Relaxed structures: CsF

Hydrostatic pressure was applied to CsF. The atoms and the lattice relaxed at each pressure.

CsF (Fm-3m), at 2 GPa, relaxed in r2SCAN (VASP):
{"group": "Fm-3m", "cell": {"a": 5.886}, "sites": [["Cs", "4a", 0, 0, 0], ["F", "4b", 0, 0, 0.5]]}

CsF (Fm-3m), at 2 GPa, relaxed in LDA (CP2K):
{"group": "Fm-3m", "cell": {"a": 5.733}, "sites": [["Cs", "4a", 0, 0, 0], ["F", "4b", 0, 0, 0.5]]}

CsF (Fm-3m), at 4 GPa, relaxed in r2SCAN (VASP):
{"group": "Fm-3m", "cell": {"a": 5.791}, "sites": [["Cs", "4a", 0, 0, 0], ["F", "4b", 0, 0, 0.5]]}

CsF (Fm-3m), at 4 GPa, relaxed in PBEsol (GPAW):
{"group": "Fm-3m", "cell": {"a": 5.737}, "sites": [["Cs", "4a", 0, 0, 0], ["F", "4b", 0, 0, 0.5]]}

CsF (Fm-3m), at 4 GPa, relaxed in LDA (CP2K):
{"group": "Fm-3m", "cell": {"a": 5.659}, "sites": [["Cs", "4a", 0, 0, 0], ["F", "4b", 0, 0, 0.5]]}

CsF (Fm-3m), at 6 GPa, relaxed in r2SCAN (VASP):
{"group": "Fm-3m", "cell": {"a": 5.715}, "sites": [["Cs", "4a", 0, 0, 0], ["F", "4b", 0, 0, 0.5]]}

CsF (Fm-3m), at 6 GPa, relaxed in PBEsol (GPAW):
{"group": "Fm-3m", "cell": {"a": 5.662}, "sites": [["Cs", "4a", 0, 0, 0], ["F", "4b", 0, 0, 0.5]]}

CsF (Fm-3m), at 6 GPa, relaxed in LDA (ABINIT):
{"group": "Fm-3m", "cell": {"a": 5.566}, "sites": [["Cs", "4a", 0, 0, 0], ["F", "4b", 0, 0, 0.5]]}
